Relaxed structures: Ba3W2O9

In Ba3W2O9, one W atom in 4 was replaced by Al or As. All runs used one cell of 28 atoms, in which the atoms and the lattice relaxed.

Al substituting for W in Ba3W2O9 (R-3c), 1 in 4, spin-polarized, relaxed in HSE06:
{"group": "R3", "cell": {"a": 10.22, "c": 13.827}, "sites": [["Al", "3a", 0, 0, 0.1502], ["Ba", "9b", 0.0032, 0.3361, 0.2512], ["Ba", "9b", 0.0092, 0.6727, 0.756], ["O", "9b", 0.0074, 0.1467, 0.7543], ["O", "9b", 0.0248, 0.1699, 0.4011], ["O", "9b", 0.1583, 0.1253, 0.2379], ["O", "9b", 0.1607, 0.1581, 0.9159], ["O", "9b", 0.1635, 0.0046, 0.0904], ["O", "9b", 0.165, 0.1533, 0.5923], ["W", "3a", 0, 0, 0.3443], ["W", "3a", 0, 0, 0.6486], ["W", "3a", 0, 0, 0.86]]}

Al substituting for W in Ba3W2O9 (R-3c), 1 in 4, spin-polarized, relaxed in PBEsol:
{"group": "R3", "cell": {"a": 10.152, "c": 13.581}, "sites": [["Al", "3a", 0, 0, 0.1447], ["Ba", "9b", 0.0017, 0.339, 0.2513], ["Ba", "9b", 0.0134, 0.6733, 0.7545], ["O", "9b", 0.0065, 0.1479, 0.753], ["O", "9b", 0.0303, 0.1746, 0.4034], ["O", "9b", 0.1599, 0.1279, 0.2392], ["O", "9b", 0.1621, 0.1614, 0.9173], ["O", "9b", 0.1679, 0.1551, 0.5883], ["O", "9b", 0.169, 0.0057, 0.0941], ["W", "3a", 0, 0, 0.3465], ["W", "3a", 0, 0, 0.6458], ["W", "3a", 0, 0, 0.8599]]}

Al substituting for W in Ba3W2O9 (R-3c), 1 in 4, spin-polarized, relaxed in r2SCAN:
{"group": "R3", "cell": {"a": 10.214, "c": 13.719}, "sites": [["Al", "3a", 0, 0, 0.149], ["Ba", "9b", 0.0009, 0.3304, 0.5833], ["Ba", "9b", 0.0087, 0.6703, 0.7541], ["O", "9b", 0.0023, 0.1452, 0.7537], ["O", "9b", 0.0025, 0.8408, 0.9169], ["O", "9b", 0.02, 0.169, 0.4037], ["O", "9b", 0.1567, 0.13, 0.2393], ["O", "9b", 0.1642, 0.1562, 0.59], ["O", "9b", 0.1661, 0.0087, 0.0913], ["W", "3a", 0, 0, 0.3466], ["W", "3a", 0, 0, 0.6471], ["W", "3a", 0, 0, 0.8604]]}

Al substituting for W in Ba3W2O9 (R-3c), 1 in 4, spin-polarized, relaxed in r2SCAN+rVV10:
{"group": "R3", "cell": {"a": 10.151, "c": 13.6}, "sites": [["Al", "3a", 0, 0, 0.1491], ["Ba", "9b", 0.0001, 0.33, 0.5827], ["Ba", "9b", 0.0068, 0.6685, 0.7534], ["O", "9b", 0.0054, 0.8414, 0.9178], ["O", "9b", 0.0152, 0.168, 0.4055], ["O", "9b", 0.1452, 0.0005, 0.7537], ["O", "9b", 0.1558, 0.1334, 0.24], ["O", "9b", 0.1639, 0.1584, 0.589], ["O", "9b", 0.1669, 0.01, 0.0896], ["W", "3a", 0, 0, 0.3478], ["W", "3a", 0, 0, 0.6465], ["W", "3a", 0, 0, 0.8611]]}

As substituting for W in Ba3W2O9 (R-3c), 1 in 4, spin-polarized, relaxed in HSE06:
{"group": "R3", "cell": {"a": 10.122, "c": 14.18}, "sites": [["As", "3a", 0, 0, 0.1521], ["Ba", "9b", 0.0033, 0.3359, 0.2427], ["Ba", "9b", 0.0178, 0.6757, 0.7478], ["O", "9b", 0.0008, 0.8389, 0.9075], ["O", "9b", 0.0016, 0.1561, 0.0993], ["O", "9b", 0.0028, 0.1635, 0.4078], ["O", "9b", 0.0042, 0.1466, 0.7504], ["O", "9b", 0.1391, 0.1369, 0.249], ["O", "9b", 0.1628, 0.158, 0.592], ["W", "3a", 0, 0, 0.3571], ["W", "3a", 0, 0, 0.6477], ["W", "3a", 0, 0, 0.8539]]}

As substituting for W in Ba3W2O9 (R-3c), 1 in 4, spin-polarized, relaxed in PBEsol:
{"group": "R3", "cell": {"a": 10.022, "c": 13.905}, "sites": [["As", "3a", 0, 0, 0.1515], ["Ba", "9b", 0.0007, 0.332, 0.2473], ["Ba", "9b", 0.012, 0.6729, 0.7499], ["O", "9b", 0.0004, 0.158, 0.0943], ["O", "9b", 0.0016, 0.1654, 0.4098], ["O", "9b", 0.002, 0.148, 0.7497], ["O", "9b", 0.002, 0.8369, 0.91], ["O", "9b", 0.1433, 0.1423, 0.2479], ["O", "9b", 0.1651, 0.1615, 0.5884], ["W", "3a", 0, 0, 0.3566], ["W", "3a", 0, 0, 0.6449], ["W", "3a", 0, 0, 0.8551]]}

As substituting for W in Ba3W2O9 (R-3c), 1 in 4, spin-polarized, relaxed in r2SCAN:
{"group": "R3", "cell": {"a": 10.116, "c": 14.017}, "sites": [["As", "3a", 0, 0, 0.1515], ["Ba", "9b", 0.0008, 0.3336, 0.2468], ["Ba", "9b", 0.0121, 0.6726, 0.7499], ["O", "9b", 0.0002, 0.1557, 0.096], ["O", "9b", 0.0014, 0.1635, 0.409], ["O", "9b", 0.0017, 0.1465, 0.7496], ["O", "9b", 0.0021, 0.8388, 0.909], ["O", "9b", 0.1411, 0.1401, 0.248], ["O", "9b", 0.163, 0.1599, 0.5891], ["W", "3a", 0, 0, 0.3567], ["W", "3a", 0, 0, 0.6452], ["W", "3a", 0, 0, 0.8546]]}

As substituting for W in Ba3W2O9 (R-3c), 1 in 4, spin-polarized, relaxed in r2SCAN+rVV10:
{"group": "R3", "cell": {"a": 10.064, "c": 13.873}, "sites": [["As", "3a", 0, 0, 0.1504], ["Ba", "9b", 0, 0.3332, 0.581], ["Ba", "9b", 0.0108, 0.6715, 0.75], ["O", "9b", 0.0011, 0.1469, 0.7496], ["O", "9b", 0.0015, 0.1643, 0.41], ["O", "9b", 0.0022, 0.838, 0.9102], ["O", "9b", 0.1419, 0.1411, 0.2477], ["O", "9b", 0.1563, 0, 0.0944], ["O", "9b", 0.1638, 0.1608, 0.588], ["W", "3a", 0, 0, 0.3571], ["W", "3a", 0, 0, 0.6444], ["W", "3a", 0, 0, 0.8555]]}
